Relaxed structures from a DFT study of interstitial Ag in GaAs (F-43m)

They can include metastable forms and reference structures, such as a clean host or a free molecule. Learned potentials proposed many of the starting structures, and made any amorphous part.

A periodic cell (AgAs27Ga27, charge +1), relaxed in r2SCAN:
55
Lattice="-8.502 0 8.502 0 8.502 8.502 -8.502 8.502 0" pbc="T T T"
Ga -2.812 2.809 0.016
Ga -5.68 5.675 0.014
Ga -2.817 0.008 2.82
Ga -5.665 2.835 2.837
Ga -0.013 2.81 2.816
Ga -8.489 5.677 2.824
Ga -2.835 5.666 2.837
Ga -5.683 8.485 2.821
As -4.25 4.251 4.253
As -7.082 7.08 4.255
As -9.922 9.919 4.253
Ga -8.499 8.504 5.641
Ga -5.682 0.01 5.686
Ga -8.487 2.809 5.69
Ga -2.836 2.836 5.666
Ga -5.666 5.666 5.668
Ga -0.012 5.677 5.684
Ga -2.816 8.484 5.686
Ga -5.745 11.257 5.745
Ga -11.244 5.754 5.758
As -7.08 4.247 7.083
As -9.868 7.132 7.141
As -4.25 7.079 7.084
As -12.751 9.921 7.083
As -7.12 9.88 7.125
As -9.922 12.747 7.085
Ga -5.688 2.811 8.49
Ga -8.504 5.627 8.503
Ga -2.821 5.679 8.492
Ga -11.367 8.506 8.51
Ga -5.637 8.504 8.499
Ga -8.504 11.359 8.506
Ga -8.498 16.989 8.503
As -9.922 4.245 9.926
As -12.752 7.078 9.925
As -7.143 7.138 9.867
As -15.591 9.907 9.916
As -9.889 9.886 9.89
As -4.249 9.918 9.925
As -7.081 12.747 9.925
As -12.766 12.756 9.871
As -9.915 15.583 9.921
Ga -5.761 5.76 11.243
Ga -11.267 11.266 11.267
Ga -8.511 8.509 11.368
As -15.637 12.756 12.741
As -9.919 7.078 12.755
As -12.753 9.866 12.758
As -7.079 9.919 12.755
Ag -12.766 12.78 12.762
As -9.867 12.752 12.769
As -12.754 15.631 12.754
As -9.91 9.905 15.597
As -12.739 12.75 15.639
As -15.584 15.581 15.589

A periodic cell (AgAs27Ga27, charge -1), relaxed in r2SCAN:
55
Lattice="-8.502 0 8.502 0 8.502 8.502 -8.502 8.502 0" pbc="T T T"
Ga -2.83 2.842 0.022
Ga -2.841 0.009 2.832
Ga -8.509 5.701 2.81
Ga -0.014 2.837 2.852
As -4.262 4.264 4.245
As -7.096 7.109 4.242
As -9.935 9.912 4.246
Ga -5.666 0.009 5.664
Ga -8.481 2.844 5.665
Ga -2.847 2.829 5.66
Ga -5.674 5.694 5.663
Ga -0.022 5.658 5.662
Ga -8.524 8.499 5.66
Ga -11.234 5.726 5.769
Ga -5.749 11.183 5.819
As -7.081 4.267 7.081
As -9.866 7.12 7.141
As -4.262 7.114 7.077
As -12.758 9.913 7.079
As -9.939 12.76 7.071
As -7.19 9.835 7.184
Ga -8.51 0.024 8.488
Ga -5.659 2.841 8.49
Ga -8.48 5.641 8.531
Ga -14.19 5.699 8.497
Ga -2.846 5.671 8.476
Ga -11.345 8.501 8.489
Ga -5.665 8.469 8.535
Ga -8.519 11.353 8.49
As -9.823 9.84 9.83
As -9.924 4.264 9.93
As -12.761 7.105 9.915
As -7.074 7.058 9.938
As -15.603 9.947 9.906
As -4.264 9.918 9.916
As -12.726 12.739 9.873
As -7.097 12.763 9.909
As -9.936 15.606 9.894
Ga -11.209 11.203 11.241
Ga -11.341 5.69 11.338
Ga -5.683 5.655 11.323
Ga -14.183 8.531 11.323
Ga -8.472 8.47 11.346
Ga -5.675 11.34 11.328
As -9.92 7.104 12.749
As -12.753 9.928 12.749
As -7.082 9.917 12.743
As -9.876 12.758 12.743
As -15.628 12.723 12.79
Ag -12.721 12.68 12.808
As -12.737 15.62 12.768
Ga -11.337 8.513 14.166
As -9.926 9.952 15.578
As -12.756 12.758 15.633
As -15.608 15.6 15.569

A periodic cell (AgAs27Ga27, charge -1, net moment 2 μB), relaxed in r2SCAN:
55
Lattice="-8.502 0 8.502 0 8.502 8.502 -8.502 8.502 0" pbc="T T T"
Ga -2.833 2.82 0.013
Ga -5.669 5.674 0.021
Ga -8.484 5.67 2.832
Ga -8.511 11.332 2.843
As -4.265 4.279 4.237
As -7.096 7.113 4.243
As -9.941 9.93 4.247
Ga -8.526 8.499 5.644
Ga -5.668 0.002 5.67
Ga -2.848 2.854 5.657
Ga -11.259 5.699 5.745
Ga -5.677 5.691 5.662
Ga -0.003 5.68 5.683
Ga -2.824 8.501 5.68
Ga -5.754 11.217 5.779
As -7.079 4.25 7.073
As -9.878 7.11 7.127
As -4.254 7.097 7.082
As -12.757 9.931 7.068
As -9.93 12.768 7.075
As -7.165 9.848 7.163
Ga -5.663 2.832 8.493
Ga -8.498 5.619 8.507
Ga -2.823 5.683 8.496
Ga -16.999 8.51 8.508
Ga -11.357 8.502 8.483
Ga -5.647 8.484 8.524
Ga -8.51 11.362 8.501
As -9.93 4.248 9.928
As -12.756 7.115 9.913
As -7.115 7.091 9.896
As -15.59 9.941 9.917
As -9.846 9.854 9.852
As -4.254 9.921 9.925
As -12.736 12.747 9.88
As -7.09 12.771 9.914
As -9.915 15.601 9.919
Ga -11.245 11.225 11.249
Ga -11.34 5.69 11.331
Ga -5.717 5.696 11.288
Ga -14.174 8.509 11.332
Ga -2.836 8.502 11.335
Ga -5.673 11.344 11.33
Ga -8.483 8.486 11.363
As -9.876 12.749 12.737
As -9.92 7.095 12.757
As -12.754 9.901 12.757
As -7.076 9.922 12.752
As -15.624 12.741 12.777
Ag -12.735 12.689 12.787
As -12.747 15.613 12.762
Ga -8.489 11.323 14.168
As -9.916 9.93 15.589
As -12.766 12.752 15.635
As -15.586 15.601 15.594

A periodic cell (AgAs27Ga27, net moment 1 μB), relaxed in r2SCAN with forces of up to 0.11 eV/Å left:
55
Lattice="-8.502 0 8.502 0 8.502 8.502 -8.502 8.502 0" pbc="T T T"
Ga -2.821 2.819 0.01
Ga -5.677 5.675 0.003
Ga -2.823 0.002 2.826
Ga -5.665 2.833 2.837
Ga -8.5 5.675 2.824
Ga -2.834 5.672 2.839
Ga -5.674 8.502 2.829
Ga -8.509 11.323 2.831
As -7.084 7.085 4.248
As -9.929 9.919 4.246
As -4.252 4.254 4.253
Ga -8.505 8.503 5.643
Ga -8.491 2.821 5.679
Ga -2.839 2.83 5.666
Ga -5.667 5.673 5.668
Ga -0.011 5.66 5.671
Ga -14.176 8.503 5.678
Ga -2.829 8.496 5.673
Ga -11.238 5.746 5.766
Ga -5.742 11.233 5.763
As -7.08 4.252 7.081
As -9.862 7.143 7.146
As -4.252 7.091 7.083
As -12.761 9.919 7.08
As -7.153 9.867 7.148
As -9.928 12.754 7.077
Ga -5.673 2.824 8.497
Ga -8.499 5.627 8.509
Ga -2.832 5.664 8.489
Ga -11.364 8.505 8.505
Ga -5.642 8.498 8.508
Ga -8.509 11.353 8.502
Ga -8.499 16.996 8.503
As -9.926 4.25 9.926
As -12.757 7.083 9.923
As -7.13 7.126 9.878
As -15.592 9.918 9.915
As -9.863 9.871 9.862
As -4.249 9.921 9.925
As -12.756 12.755 9.887
As -7.083 12.753 9.922
As -9.922 15.583 9.91
Ga -5.741 5.735 11.264
Ga -11.255 11.245 11.265
Ga -8.5 8.499 11.364
As -9.92 7.088 12.756
As -12.752 9.907 12.757
As -7.077 9.92 12.756
As -15.621 12.747 12.753
Ag -12.757 12.768 12.771
As -9.886 12.755 12.765
As -12.746 15.623 12.758
As -9.913 9.915 15.59
As -12.741 12.752 15.622
As -15.594 15.581 15.583

A periodic cell (AgAs27Ga27, charge +1), relaxed in r2SCAN:
55
Lattice="-8.502 0 8.502 0 8.502 8.502 -8.502 8.502 0" pbc="T T T"
Ga -2.818 0.067 2.78
Ga -8.43 5.668 2.808
As -4.238 4.242 4.209
As -7.059 7.098 4.226
As -9.892 9.928 4.218
Ga -2.818 2.836 5.619
Ga -5.648 5.661 5.614
Ga -8.486 8.508 5.632
Ga -8.398 2.724 5.706
Ga -11.303 5.652 5.691
As -7.067 4.254 7.042
As -4.259 7.102 7.024
As -12.718 9.893 7.031
As -7.079 9.928 7.041
As -9.902 12.744 7.037
As -9.887 7.092 7.058
Ga -8.424 0.031 8.395
Ga -5.728 2.731 8.378
Ga -2.845 5.667 8.392
Ga -5.668 8.512 8.448
Ga -8.495 5.656 8.469
Ga -11.319 8.485 8.474
Ga -8.492 11.336 8.458
As -12.843 12.674 9.781
As -9.857 15.659 9.814
As -9.904 4.241 9.878
As -12.732 7.069 9.882
As -7.087 7.098 9.858
As -15.576 9.894 9.892
As -9.898 9.909 9.872
As -4.254 9.93 9.859
As -7.071 12.742 9.873
Ga -8.489 2.833 11.291
Ga -11.321 5.651 11.295
Ga -5.719 5.662 11.274
Ga -14.142 8.483 11.294
Ga -8.503 8.486 11.292
Ga -11.326 11.275 11.299
Ga -5.651 11.34 11.29
Ag -11.272 14.055 11.269
As -9.909 7.071 12.707
As -12.752 9.906 12.722
As -7.055 9.891 12.691
As -15.578 12.738 12.715
As -12.772 15.628 12.744
As -9.802 12.66 12.825
Ga -8.497 5.657 14.117
Ga -11.323 8.487 14.112
Ga -14.16 11.332 14.131
Ga -5.689 8.52 14.164
As -15.562 15.552 15.536
As -9.919 9.895 15.551
As -12.745 12.736 15.555
Ga -11.319 11.336 16.967
Ga -14.147 14.158 16.973

A periodic cell (AgAs27Ga27, charge +1), relaxed in r2SCAN with forces of up to 0.14 eV/Å left:
55
Lattice="-8.502 0 8.502 0 8.502 8.502 -8.502 8.502 0" pbc="T T T"
Ga -0.028 2.837 2.811
Ga -8.509 5.695 2.823
As -4.29 4.275 4.219
As -7.095 7.116 4.227
As -9.935 9.919 4.224
Ga -2.883 2.833 5.587
Ga -5.692 5.695 5.639
Ga -8.513 8.521 5.643
Ga -0.013 5.662 5.663
Ga -2.849 8.514 5.666
Ga -5.669 11.334 5.672
As -7.115 4.283 7.047
As -12.866 9.858 6.957
As -9.912 7.087 7.056
As -4.283 7.106 7.062
As -7.092 9.915 7.071
As -9.943 12.766 7.073
Ga -5.75 2.858 8.467
Ga -8.529 5.664 8.488
Ga -2.873 5.743 8.51
Ga -11.331 8.452 8.478
Ga -5.683 8.509 8.495
Ga -0.022 8.518 8.496
Ga -8.454 11.326 8.52
Ga -2.852 11.335 8.491
Ag -11.433 11.155 8.641
As -9.94 4.252 9.901
As -12.767 7.096 9.908
As -7.092 7.064 9.903
As -15.603 9.927 9.907
As -4.275 9.925 9.907
As -7.087 12.778 9.922
As -9.929 15.613 9.924
As -9.786 9.829 10.03
As -12.833 12.852 9.975
Ga -11.358 5.665 11.307
Ga -14.175 8.523 11.316
Ga -2.864 8.515 11.321
Ga -5.685 11.338 11.316
Ga -5.762 5.702 11.414
Ga -8.434 8.376 11.44
Ga -11.317 11.351 11.403
As -12.762 9.923 12.747
As -12.76 15.574 12.746
As -9.957 7.048 12.775
As -7.098 9.928 12.751
As -15.627 12.722 12.774
As -9.906 12.787 12.762
Ga -5.775 8.402 14.1
Ga -8.523 11.338 14.167
Ga -11.349 14.169 14.175
As -9.933 9.925 15.577
As -12.763 12.755 15.583
As -15.629 15.56 15.602
Ga -14.17 14.171 16.997

A periodic cell (AgAs64Ga64, charge +1), relaxed in r2SCAN:
129
Lattice="-11.336 0 11.336 0 11.336 11.336 -11.336 11.336 0" pbc="T T T"
Ga -0.003 -0.001 0.003
Ga -2.83 2.827 0.005
Ga -5.651 5.65 0.019
Ga -8.519 8.518 0.022
Ga -2.832 -0.001 2.832
Ga -5.662 2.831 2.834
Ga -0.004 2.827 2.831
Ga -8.501 5.667 2.842
Ga -2.834 5.66 2.834
Ga -11.336 8.506 2.835
Ga -5.669 8.499 2.842
Ga -8.509 11.334 2.835
As -4.25 4.247 4.249
As -9.921 9.918 4.25
As -12.754 12.75 4.248
As -7.085 7.083 4.255
Ga -5.652 0.019 5.651
Ga -8.502 2.84 5.669
Ga -2.834 2.832 5.662
Ga -0.02 5.65 5.65
Ga -11.329 5.667 5.67
Ga -5.666 5.664 5.666
Ga -14.149 8.518 5.652
Ga -8.504 8.502 5.667
Ga -2.843 8.5 5.668
Ga -11.336 11.334 5.662
Ga -5.669 11.327 5.67
Ga -8.52 14.147 5.651
As -7.085 4.254 7.085
As -9.915 7.084 7.086
As -4.255 7.083 7.085
As -12.744 9.919 7.087
As -7.086 9.914 7.086
As -9.921 12.741 7.086
As -15.586 12.761 7.086
As -12.763 15.585 7.084
Ga -8.52 0.018 8.519
Ga -11.337 2.832 8.508
Ga -5.67 2.84 8.501
Ga -14.152 5.65 8.52
Ga -8.505 5.664 8.505
Ga -2.842 5.668 8.501
Ga -11.329 8.5 8.502
Ga -5.667 8.502 8.504
Ga -0.022 8.518 8.518
Ga -8.502 11.327 8.502
Ga -2.835 11.334 8.508
Ga -14.15 11.355 8.485
Ga -5.652 14.149 8.52
Ga -11.353 14.152 8.483
Ga -16.911 8.588 8.594
Ga -8.588 16.911 8.588
As -9.921 4.247 9.921
As -12.744 7.084 9.921
As -7.086 7.084 9.915
As -9.923 9.921 9.923
As -4.25 9.919 9.92
As -7.085 12.742 9.92
As -18.421 12.761 9.92
As -12.751 12.755 9.921
As -15.585 15.584 9.921
As -12.763 18.419 9.919
As -15.532 9.977 9.976
As -9.976 15.534 9.975
Ga -8.509 2.832 11.337
Ga -11.336 5.66 11.336
Ga -5.67 5.668 11.329
Ga -8.502 8.5 11.328
Ga -2.835 8.506 11.336
Ga -11.337 11.335 11.336
Ga -5.662 11.334 11.336
Ga -14.172 14.17 11.336
Ga -14.153 8.482 11.354
Ga -17.023 11.356 11.357
Ga -8.483 14.153 11.352
Ga -11.357 17.023 11.356
As -9.921 7.084 12.744
As -7.088 9.92 12.743
As -9.921 12.756 12.75
As -18.423 15.585 12.744
As -15.587 18.419 12.743
As -12.753 4.246 12.753
As -15.586 7.083 12.762
As -18.419 9.919 12.764
As -12.754 9.919 12.752
As -21.258 12.75 12.753
As -4.248 12.749 12.754
As -15.586 12.755 12.756
As -12.754 15.583 12.754
As -7.084 15.585 12.762
As -9.92 18.419 12.763
As -12.753 21.255 12.753
Ga -5.653 8.518 14.149
Ga -8.486 11.357 14.149
Ga -8.52 5.651 14.151
Ga -11.355 8.484 14.152
Ga -14.171 11.335 14.171
Ga -17.025 14.153 14.154
Ga -11.336 14.17 14.171
Ga -14.152 17.022 14.152
As -9.977 9.978 15.53
As -15.533 15.534 15.532
As -18.421 18.421 15.538
As -12.763 7.084 15.585
As -15.584 9.921 15.584
As -18.421 12.741 15.586
As -12.757 12.756 15.586
As -7.087 12.76 15.586
As -21.259 15.581 15.583
As -9.922 15.583 15.585
As -12.743 18.419 15.587
As -15.586 21.254 15.585
Ga -8.596 8.591 16.91
Ga -16.92 16.915 16.92
Ga -11.358 11.357 17.022
Ga -14.155 14.154 17.024
As -12.764 9.919 18.419
As -15.587 12.742 18.421
As -9.92 12.761 18.42
As -18.421 15.535 18.42
As -12.744 15.585 18.422
As -21.305 18.42 18.421
Ag -18.428 18.436 18.424
As -15.538 18.421 18.42
As -18.421 21.302 18.42
As -12.752 12.75 21.258
As -15.583 15.581 21.259
As -18.422 18.42 21.305
As -21.257 21.254 21.257

A periodic cell (AgAs27Ga27, charge +1), relaxed in r2SCAN:
55
Lattice="-8.502 0 8.502 0 8.502 8.502 -8.502 8.502 0" pbc="T T T"
Ga -5.73 5.716 0.025
Ga -8.421 8.407 0.05
Ga -5.753 8.403 2.715
As -4.237 4.25 4.214
As -7.093 7.066 4.231
As -9.909 9.926 4.21
Ga -8.431 2.834 5.647
Ga -2.824 2.833 5.627
Ga -5.647 5.661 5.628
Ga -11.333 5.752 5.637
Ga -8.496 8.52 5.626
As -4.251 7.09 7.045
As -12.743 9.926 7.047
As -7.075 9.925 7.041
As -9.914 12.755 7.038
As -7.063 4.273 7.064
As -9.895 7.113 7.061
Ga -2.831 5.668 8.441
Ga -8.499 11.342 8.445
Ga -5.65 2.84 8.455
Ga -11.31 2.85 8.529
Ga -8.482 5.692 8.467
Ga -11.33 8.519 8.46
Ga -5.655 8.52 8.454
As -9.888 4.281 9.893
As -12.73 7.075 9.873
As -7.069 7.112 9.872
As -15.581 9.937 9.878
As -9.902 9.923 9.868
As -4.246 9.924 9.885
As -7.09 12.736 9.891
As -12.76 12.781 9.862
As -9.934 15.569 9.895
Ga -11.349 11.339 11.229
Ga -8.502 2.842 11.303
Ga -11.327 5.666 11.309
Ga -5.664 5.695 11.284
Ga -8.486 8.519 11.286
Ga -2.826 8.521 11.3
Ga -5.652 11.341 11.305
Ga -8.47 14.195 11.266
As -12.848 9.847 12.593
As -9.896 7.091 12.695
As -7.066 9.918 12.709
As -15.593 12.787 12.689
As -9.886 12.8 12.689
As -12.756 15.614 12.7
Ga -8.51 5.669 14.126
Ga -11.323 8.457 14.12
Ga -5.654 8.517 14.134
Ga -14.223 11.357 14.105
Ag -11.389 11.217 14.179
As -15.576 15.581 15.532
As -9.8 9.847 15.648
As -12.798 12.848 15.606

A periodic cell (AgAs27Ga27, charge +1), relaxed in r2SCAN:
55
Lattice="-8.502 0 8.502 0 8.502 8.502 -8.502 8.502 0" pbc="T T T"
Ga -2.731 2.723 0.046
Ga -5.648 5.653 0.045
Ga -2.731 0.019 2.736
Ga -0.037 2.724 2.735
Ga -5.657 2.832 2.84
Ga -8.486 5.661 2.848
Ga -2.836 5.662 2.84
Ga -5.669 8.487 2.848
As -9.915 9.905 4.248
As -4.248 4.249 4.253
As -7.084 7.081 4.265
Ga -5.655 0.038 5.655
Ga -8.493 2.834 5.675
Ga -2.836 2.833 5.66
Ga -5.669 5.662 5.673
Ga -0.041 5.659 5.652
Ga -8.496 8.503 5.661
Ga -2.844 8.49 5.674
Ga -5.746 11.185 5.745
Ga -11.175 5.751 5.758
As -7.089 4.255 7.091
As -4.261 7.083 7.089
As -12.751 9.935 7.088
As -9.936 12.75 7.084
As -9.881 7.168 7.171
As -7.158 9.896 7.161
Ga -5.672 2.835 8.494
Ga -8.505 5.652 8.505
Ga -2.844 5.664 8.491
Ga -5.657 8.506 8.498
Ga -11.364 8.553 8.552
Ga -8.55 11.372 8.551
As -9.914 4.243 9.922
As -12.747 7.089 9.941
As -7.171 7.173 9.879
As -15.565 9.864 9.877
As -4.244 9.904 9.923
As -7.08 12.747 9.94
As -12.783 12.777 9.905
As -9.869 15.549 9.876
As -9.974 9.982 9.975
Ga -5.76 5.755 11.175
Ga -8.552 8.556 11.363
Ga -11.393 11.393 11.392
As -15.747 12.703 12.672
As -12.698 15.734 12.692
As -9.937 7.092 12.752
As -12.777 9.902 12.782
As -7.086 9.936 12.754
As -9.903 12.773 12.784
Ag -13.466 13.46 13.473
As -15.525 15.523 15.533
As -9.872 9.865 15.574
As -12.668 12.693 15.756
Ga -16.941 16.932 16.946

A periodic cell (AgAs27Ga27, charge +1), relaxed in r2SCAN:
55
Lattice="-8.502 0 8.502 0 8.502 8.502 -8.502 8.502 0" pbc="T T T"
Ga -5.648 5.671 0.029
Ga -5.651 2.846 2.848
Ga -2.867 5.674 2.839
Ga -5.649 8.493 2.849
Ga -8.477 5.668 2.851
Ga -11.286 8.511 2.855
Ga -8.45 11.29 2.86
As -4.229 4.249 4.274
As -7.062 7.087 4.265
As -9.888 9.931 4.28
Ga -8.487 2.844 5.676
Ga -11.307 5.673 5.668
Ga -5.656 5.667 5.671
Ga -14.138 8.529 5.682
Ga -8.482 8.495 5.674
Ga -11.304 11.353 5.687
Ga -8.443 14.189 5.746
Ga -2.871 8.546 5.753
Ga -5.559 11.236 5.779
As -7.055 4.245 7.088
As -9.915 7.104 7.087
As -4.234 7.06 7.11
As -12.727 9.944 7.095
As -7.082 9.902 7.119
As -9.889 12.766 7.102
Ga -8.5 5.661 8.448
Ga -2.892 11.246 8.446
Ga -16.966 8.507 8.539
Ga -11.324 8.52 8.503
Ga -5.606 8.531 8.483
Ga -14.138 11.353 8.512
Ga -8.483 11.352 8.522
Ga -11.291 14.181 8.529
As -9.986 4.171 9.832
As -12.734 7.105 9.919
As -7.037 7.137 9.895
As -15.537 9.925 9.932
As -9.915 9.939 9.916
As -12.717 12.76 9.926
As -7.062 12.757 9.936
As -9.882 15.595 9.943
As -4.236 9.903 9.957
Ga -11.313 11.35 11.348
Ag -8.513 5.542 11.396
Ga -8.493 8.575 11.353
Ga -14.079 14.181 11.364
As -9.946 7.169 12.823
As -12.719 9.906 12.754
As -7.054 9.941 12.777
As -9.898 12.757 12.764
As -12.71 15.618 12.781
As -15.433 12.682 12.876
As -9.876 9.908 15.605
As -12.723 12.773 15.608
As -15.532 15.619 15.622

A periodic cell (AgAs27Ga27, charge +1), relaxed in HSE06:
55
Lattice="-8.502 0 8.502 0 8.502 8.502 -8.502 8.502 0" pbc="T T T"
Ga -2.815 2.808 0.012
Ga -5.674 5.67 0.004
Ga -5.665 2.838 2.839
Ga -0.009 2.809 2.818
Ga -8.499 5.67 2.829
Ga -2.838 5.664 2.84
Ga -11.319 8.503 2.821
Ga -5.678 8.492 2.826
As -7.079 7.074 4.246
As -9.928 9.923 4.25
As -4.25 4.25 4.253
Ga -8.497 8.503 5.63
Ga -8.491 2.811 5.686
Ga -2.837 2.838 5.667
Ga -5.664 5.664 5.665
Ga -14.183 8.5 5.683
Ga -2.822 8.491 5.683
Ga -8.503 14.175 5.678
Ga -11.237 5.765 5.767
Ga -5.753 11.251 5.754
As -7.075 4.243 7.079
As -4.243 7.073 7.082
As -12.758 9.922 7.077
As -7.133 9.872 7.136
As -9.923 12.759 7.079
As -9.857 7.146 7.151
Ga -5.683 2.812 8.495
Ga -8.503 5.62 8.503
Ga -11.378 8.504 8.51
Ga -5.626 8.505 8.497
Ga -8.504 11.374 8.506
Ga -11.326 14.173 8.5
Ga -8.501 16.992 8.505
As -9.927 4.242 9.93
As -12.76 7.074 9.927
As -7.15 7.15 9.854
As -15.587 9.907 9.917
As -9.876 9.874 9.879
As -4.245 9.922 9.932
As -12.772 12.756 9.887
As -7.077 12.758 9.927
As -9.915 15.579 9.92
Ga -5.77 5.77 11.237
Ga -11.258 11.259 11.258
Ga -8.509 8.505 11.379
As -15.622 12.751 12.736
As -9.925 7.074 12.763
As -12.752 9.884 12.758
As -7.074 9.922 12.761
Ag -12.765 12.783 12.761
As -9.885 12.751 12.774
As -12.752 15.62 12.752
As -9.912 9.907 15.593
As -12.733 12.748 15.625
As -15.587 15.581 15.593

A periodic cell (AgAs27Ga27, net moment 1 μB), relaxed in HSE06:
55
Lattice="-8.502 0 8.502 0 8.502 8.502 -8.502 8.502 0" pbc="T T T"
Ga -2.824 2.824 0.01
Ga -5.677 5.675 0.007
Ga -2.827 0.007 2.827
Ga -5.668 2.833 2.833
Ga -0.008 2.824 2.834
Ga -8.497 5.676 2.825
Ga -5.673 8.503 2.831
As -9.924 9.917 4.249
As -4.253 4.255 4.251
As -7.087 7.089 4.25
Ga -5.674 0.007 5.676
Ga -8.492 2.825 5.676
Ga -2.839 2.831 5.666
Ga -5.67 5.675 5.668
Ga -0.015 5.662 5.673
Ga -8.506 8.504 5.65
Ga -2.832 8.496 5.671
Ga -11.237 5.745 5.767
Ga -5.745 11.221 5.768
As -7.083 4.252 7.086
As -9.866 7.138 7.141
As -4.253 7.091 7.084
As -12.756 9.918 7.085
As -9.926 12.751 7.081
As -7.157 9.866 7.153
Ga -5.671 2.827 8.496
Ga -8.497 5.638 8.51
Ga -2.832 5.666 8.486
Ga -11.356 8.506 8.504
Ga -5.649 8.497 8.506
Ga -8.509 11.349 8.501
Ga -8.502 16.999 8.5
As -9.919 4.25 9.923
As -12.755 7.089 9.921
As -7.122 7.121 9.887
As -15.591 9.919 9.916
As -9.856 9.87 9.857
As -4.251 9.918 9.92
As -12.748 12.752 9.884
As -7.087 12.753 9.919
As -9.923 15.585 9.913
Ga -11.337 5.673 11.337
Ga -5.742 5.73 11.263
Ga -11.25 11.231 11.259
Ga -8.501 8.498 11.358
As -9.919 7.088 12.754
As -12.751 9.905 12.756
As -7.083 9.918 12.754
As -15.624 12.746 12.761
Ag -12.753 12.76 12.772
As -9.883 12.753 12.758
As -12.747 15.627 12.759
As -9.917 9.918 15.588
As -12.747 12.752 15.625
As -15.591 15.583 15.583

A periodic cell (AgAs27Ga27, charge -1), relaxed in HSE06:
55
Lattice="-8.502 0 8.502 0 8.502 8.502 -8.502 8.502 0" pbc="T T T"
Ga -2.836 2.845 0.007
Ga -2.844 0.013 2.835
Ga -8.511 5.695 2.814
Ga -8.51 11.345 2.857
As -4.261 4.263 4.245
As -7.092 7.105 4.24
As -9.933 9.918 4.243
Ga -5.662 0.009 5.66
Ga -8.495 2.848 5.66
Ga -2.848 2.83 5.661
Ga -5.671 5.692 5.663
Ga -0.022 5.655 5.657
Ga -8.524 8.5 5.653
Ga -11.237 5.734 5.767
Ga -5.753 11.173 5.817
As -7.081 4.259 7.08
As -9.86 7.127 7.145
As -4.258 7.114 7.078
As -12.764 9.915 7.082
As -9.935 12.763 7.07
As -7.201 9.829 7.196
Ga -8.51 0.018 8.493
Ga -5.652 2.848 8.496
Ga -8.482 5.636 8.528
Ga -14.185 5.696 8.496
Ga -2.849 5.665 8.473
Ga -11.351 8.5 8.489
Ga -5.659 8.472 8.532
Ga -8.519 11.356 8.493
As -9.811 9.833 9.821
As -9.924 4.254 9.928
As -12.763 7.104 9.919
As -7.077 7.064 9.933
As -15.597 9.947 9.911
As -4.255 9.924 9.912
As -12.719 12.743 9.882
As -7.092 12.769 9.912
As -9.94 15.6 9.897
Ga -11.213 11.193 11.235
Ga -11.34 5.689 11.337
Ga -5.685 5.658 11.323
Ga -14.176 8.531 11.331
Ga -5.675 11.338 11.328
Ga -8.474 8.47 11.352
As -12.753 9.938 12.748
As -9.888 12.76 12.738
As -9.922 7.105 12.754
As -7.087 9.921 12.753
As -15.62 12.725 12.797
Ag -12.718 12.678 12.809
As -12.734 15.623 12.768
Ga -11.346 8.516 14.158
As -9.925 9.942 15.577
As -12.762 12.761 15.622
As -15.606 15.598 15.568

A periodic cell (AgAs27Ga27, charge +1), relaxed in DD-RSH-CAM:
55
Lattice="-8.502 0 8.502 0 8.502 8.502 -8.502 8.502 0" pbc="T T T"
Ga -2.816 2.809 0.011
Ga -5.673 5.669 0.003
Ga -5.665 2.839 2.839
Ga -0.008 2.81 2.819
Ga -8.5 5.669 2.83
Ga -2.839 5.664 2.84
Ga -11.32 8.502 2.822
Ga -5.677 8.493 2.827
As -7.078 7.074 4.246
As -9.929 9.924 4.249
As -4.25 4.25 4.253
Ga -8.497 8.503 5.628
Ga -8.492 2.812 5.686
Ga -2.838 2.839 5.667
Ga -5.663 5.664 5.664
Ga -14.182 8.5 5.682
Ga -2.823 8.492 5.682
Ga -8.502 14.174 5.677
Ga -11.233 5.77 5.771
Ga -5.756 11.248 5.758
As -7.074 4.242 7.078
As -4.243 7.072 7.081
As -12.759 9.923 7.076
As -7.137 9.868 7.14
As -9.923 12.759 7.079
As -9.852 7.151 7.156
Ga -5.683 2.813 8.496
Ga -8.503 5.617 8.503
Ga -11.38 8.504 8.51
Ga -5.624 8.505 8.498
Ga -8.504 11.375 8.506
Ga -11.327 14.172 8.501
Ga -8.5 16.991 8.505
As -7.156 7.155 9.849
As -9.928 4.241 9.931
As -12.761 7.073 9.928
As -15.587 9.908 9.918
As -9.872 9.87 9.874
As -4.245 9.923 9.933
As -12.773 12.757 9.891
As -7.077 12.759 9.928
As -9.916 15.578 9.92
Ga -5.774 5.774 11.233
Ga -11.254 11.255 11.254
Ga -8.509 8.505 11.382
As -15.619 12.751 12.736
As -9.925 7.074 12.764
As -12.752 9.889 12.758
As -7.073 9.923 12.761
Ag -12.765 12.782 12.76
As -9.889 12.751 12.775
As -12.752 15.617 12.752
As -9.912 9.907 15.593
As -12.733 12.748 15.621
As -15.586 15.581 15.592

A periodic cell (AgAs27Ga27, net moment 1 μB), relaxed in DD-RSH-CAM:
55
Lattice="-8.502 0 8.502 0 8.502 8.502 -8.502 8.502 0" pbc="T T T"
Ga -2.825 2.824 0.008
Ga -5.675 5.675 0.01
Ga -2.828 0.006 2.826
Ga -5.667 2.834 2.835
Ga -8.494 5.675 2.826
Ga -2.836 5.672 2.836
Ga -5.67 8.499 2.833
Ga -8.508 11.327 2.834
As -9.924 9.919 4.247
As -4.253 4.256 4.252
As -7.087 7.09 4.251
Ga -8.506 8.504 5.646
Ga -5.674 0.006 5.675
Ga -8.494 2.825 5.675
Ga -2.84 2.831 5.665
Ga -5.669 5.674 5.667
Ga -0.017 5.663 5.672
Ga -2.833 8.494 5.67
Ga -11.237 5.747 5.768
Ga -5.747 11.22 5.769
As -7.082 4.249 7.085
As -9.861 7.14 7.146
As -4.254 7.092 7.083
As -12.759 9.92 7.085
As -9.926 12.752 7.08
As -7.157 9.863 7.156
Ga -5.671 2.827 8.498
Ga -8.498 5.631 8.509
Ga -2.833 5.668 8.484
Ga -11.36 8.506 8.504
Ga -5.644 8.498 8.507
Ga -8.509 11.352 8.501
Ga -8.502 16.997 8.5
As -9.921 4.248 9.925
As -12.754 7.089 9.922
As -7.129 7.126 9.88
As -15.589 9.917 9.918
As -9.853 9.867 9.857
As -4.249 9.921 9.921
As -12.746 12.754 9.885
As -7.085 12.753 9.92
As -9.922 15.583 9.914
Ga -5.746 5.736 11.258
Ga -11.25 11.23 11.257
Ga -8.5 8.498 11.363
As -9.92 7.088 12.754
As -12.751 9.905 12.757
As -7.082 9.921 12.757
As -15.622 12.747 12.764
Ag -12.754 12.76 12.771
As -9.883 12.753 12.755
As -12.747 15.626 12.759
As -9.918 9.916 15.587
As -12.75 12.754 15.625
As -15.59 15.581 15.584
